Relaxed structures: InB3As4

In InB3As4, every In atom was replaced by Sc or Sb. Each began in the structure of InB3As4, and the atoms and the lattice relaxed within its symmetry.

InB3As4 (P-4m2), relaxed in PBEsol (our DFT code):
{"group": "P-4m2", "cell": {"a": 3.533, "c": 10.593}, "sites": [["As", "2g", 0, 0.5, 0.3264], ["As", "2g", 0, 0.5, 0.8903], ["B", "1b", 0.5, 0.5, 0], ["B", "2e", 0, 0, 0.2201], ["In", "1c", 0.5, 0.5, 0.5]]}

InB3As4 (P-4m2), relaxed in LDA (VASP):
{"group": "P-4m2", "cell": {"a": 3.516, "c": 10.53}, "sites": [["As", "2g", 0, 0.5, 0.327], ["As", "2g", 0, 0.5, 0.8901], ["B", "1b", 0.5, 0.5, 0], ["B", "2e", 0, 0, 0.2205], ["In", "1c", 0.5, 0.5, 0.5]]}

InB3As4 (P-4m2), relaxed in BEEF-vdW (VASP):
{"group": "P-4m2", "cell": {"a": 3.585, "c": 10.779}, "sites": [["As", "2g", 0, 0.5, 0.3261], ["As", "2g", 0, 0.5, 0.8905], ["B", "1b", 0.5, 0.5, 0], ["B", "2e", 0, 0, 0.2195], ["In", "1c", 0.5, 0.5, 0.5]]}

InB3As4 (P-4m2), relaxed in HSE06 (our DFT code):
{"group": "P-4m2", "cell": {"a": 3.541, "c": 10.605}, "sites": [["As", "2g", 0, 0.5, 0.3272], ["As", "2g", 0, 0.5, 0.89], ["B", "1b", 0.5, 0.5, 0], ["B", "2e", 0, 0, 0.2204], ["In", "1c", 0.5, 0.5, 0.5]]}

ScB3As4 (P-4m2), relaxed in LDA (VASP):
{"group": "P-4m2", "cell": {"a": 3.319, "c": 11.445}, "sites": [["As", "2g", 0, 0.5, 0.3141], ["As", "2g", 0, 0.5, 0.8955], ["B", "1b", 0.5, 0.5, 0], ["B", "2e", 0, 0, 0.2098], ["Sc", "1c", 0.5, 0.5, 0.5]]}

ScB3As4 (P-4m2), relaxed in r2SCAN (VASP):
{"group": "P-4m2", "cell": {"a": 3.364, "c": 11.518}, "sites": [["As", "2g", 0, 0.5, 0.3134], ["As", "2g", 0, 0.5, 0.8957], ["B", "1b", 0.5, 0.5, 0], ["B", "2e", 0, 0, 0.2095], ["Sc", "1c", 0.5, 0.5, 0.5]]}

ScB3As4 (P-4m2), relaxed in HSE06 (our DFT code):
{"group": "P-4m2", "cell": {"a": 3.331, "c": 11.619}, "sites": [["As", "2g", 0, 0.5, 0.3108], ["As", "2g", 0, 0.5, 0.8966], ["B", "1b", 0.5, 0.5, 0], ["B", "2e", 0, 0, 0.2078], ["Sc", "1c", 0.5, 0.5, 0.5]]}

SbB3As4 (P-4m2), unstable to distortion according to a learned potential, relaxed in LDA (VASP):
{"group": "P-4m2", "cell": {"a": 3.279, "c": 12.449}, "sites": [["As", "2g", 0, 0.5, 0.2909], ["As", "2g", 0, 0.5, 0.9037], ["B", "1b", 0.5, 0.5, 0], ["B", "2e", 0, 0, 0.1942], ["Sb", "1c", 0.5, 0.5, 0.5]]}

SbB3As4 (P-4m2), unstable to distortion according to a learned potential, relaxed in BEEF-vdW (VASP):
{"group": "P-4m2", "cell": {"a": 3.344, "c": 12.756}, "sites": [["As", "2g", 0, 0.5, 0.2881], ["As", "2g", 0, 0.5, 0.9047], ["B", "1b", 0.5, 0.5, 0], ["B", "2e", 0, 0, 0.1922], ["Sb", "1c", 0.5, 0.5, 0.5]]}

SbB3As4 (P-4m2), unstable to distortion according to a learned potential, relaxed in r2SCAN (VASP):
{"group": "P-4m2", "cell": {"a": 3.309, "c": 12.613}, "sites": [["As", "2g", 0, 0.5, 0.2888], ["As", "2g", 0, 0.5, 0.9044], ["B", "1b", 0.5, 0.5, 0], ["B", "2e", 0, 0, 0.1929], ["Sb", "1c", 0.5, 0.5, 0.5]]}

SbB3As4 (P-4m2), unstable to distortion according to a learned potential, relaxed in HSE06 (our DFT code):
{"group": "P-4m2", "cell": {"a": 3.306, "c": 12.462}, "sites": [["As", "2g", 0, 0.5, 0.2903], ["As", "2g", 0, 0.5, 0.9037], ["B", "1b", 0.5, 0.5, 0], ["B", "2e", 0, 0, 0.1941], ["Sb", "1c", 0.5, 0.5, 0.5]]}
